K2Ge2CS (P3m1)

K2Ge2CS was built from K2Sn2CS (P3m1; itself made from KSnAs by substitution) by replacing Sn by Ge.

Method
We optimised the atoms and lattice with plane-wave PBE in GPAW, keeping the symmetry. For comparison we relaxed it with the machine-learned potential SevenNet-l3i5.

Computing times, on virtual CPUs of a shared server
Method | k-points | One run
PBE (GPAW) | 12×12×3 | 73 s on 2 CPUs
r2SCAN (VASP) | 12×12×3 | not given
SevenNet-l3i5 | n/a | under 1 s on 1 CPU
One run is the wall time to compute the 6-atom cell from scratch, at fixed geometry with those k-points, plus any analysis of its bands, orbitals and charges, which differs between methods.

The density of states is a broadened average over interpolated bands, and can be 20% or more from the value at the Fermi level itself. The formation energy's elemental references include diamond-cubic C and the S8 molecule.

Structure
The crystal is trigonal (P3m1). Its primitive cell in POSCAR format:
K2Ge2CS
1.0
3.0208 0 -1.7441
-3.0208 0 -1.7441
0 12.2839 0
C S K Ge
1 1 2 2
Direct
0.6667 0.3333 0.1996
0.3333 0.6667 0.6671
0.3333 0.6667 0.0231
0.6667 0.3333 0.4662
0 0 0.2469
0 0 0.7873

Stability
At 0 K, SevenNet-l3i5 finds no imaginary vibration in a supercell of 24 atoms. In PBE it is unstable against its elements.

Properties
Property | PBE | SevenNet-l3i5
Formation energy (eV/atom) | 0.189 | 0.042
Volume per atom (Å³) | 21.57 | 21.49
Bulk modulus (GPa) | n/a | 39
Density of states at E_F (states/eV per atom) | 0.71 | n/a

It has no band gap in PBE, and the states at the Fermi level are mainly Ge p, S p and C p. Local-orbital LDA in the program CP2K disagrees on the volume per atom, giving 19.48 Å³.